Computed properties of PbMgCdSn2S5 (Amm2)

PbMgCdSn2S5 was derived from PbCd2Sn2S5 (I4/mmm; itself made from PbSn4Te5 by substitution) by replacing 50% of the Cd by Hg in an ordered pattern, then replacing Hg by Mg, then rearranging the Cd and Sn atoms into a pattern of space group Amm2.

How was it computed?
PBE: plane-wave DFT, gave the structure
PET-MAD-S 1.6: machine-learned potential, relaxed for itself

Computing times, on virtual CPUs of a shared Intel Xeon (Granite Rapids) server
Method | k-points | One run
PBE | 6×4×4 | 4.7 min on 2 CPUs
r2SCAN | 6×4×4 | 2.3 min on 2 CPUs
PET-MAD-S 1.6 | n/a | under 1 s on 1 CPU
One run is the wall time to compute the 20-atom cell from scratch, at fixed geometry with those k-points, plus any analysis of its bands, orbitals and charges, which differs between methods.

A machine-learned potential finds that this structure, once disturbed, distorts and gains at least 9 meV per atom. The density of states is a broadened average over interpolated bands, and can be 20% or more from the value at the Fermi level itself. The formation energy's elemental references include the S8 molecule.

Where are the atoms?
The crystal is orthorhombic (Amm2). Its primitive cell in POSCAR format:
PbMgCdSn2S5
1.0
4.0622 4.0622 0
-4.0764 4.0764 0
2.0382 -2.0382 14.2941
S Mg Cd Sn Pb
10 2 2 4 2
Direct
0 0.1078 0.2155
0.5 0.602 0.204
0 0.5143 0.0286
0.5 0.0083 0.0165
0 0.8844 0.7687
0.5 0.3844 0.7688
0 0.2963 0.5926
0.5 0.7986 0.5971
0 0.7046 0.4092
0.5 0.2094 0.4187
0 0.7955 0.591
0.5 0.2968 0.5937
0 0.2014 0.4028
0 0.6065 0.2131
0.5 0.7021 0.4043
0 0.3896 0.7793
0.5 0.8914 0.7827
0.5 0.1033 0.2066
0 0.0017 0.0034
0.5 0.5016 0.0032

What is known of its stability?
At 0 K, PET-MAD-S 1.6 finds it unstable, with imaginary vibration at the zone centre (down to 96i cm⁻¹).

What does the calculation predict?
Property | Method and value
Formation energy (eV/atom) | PBE gives −0.621, PET-MAD-S 1.6 gives −0.753
Volume per atom (Å³) | PBE gives 23.67, PET-MAD-S 1.6 gives 23.22
Density of states within 0.4 eV of E_F (states/eV per atom) | PBE gives 0.06

It has no band gap in PBE.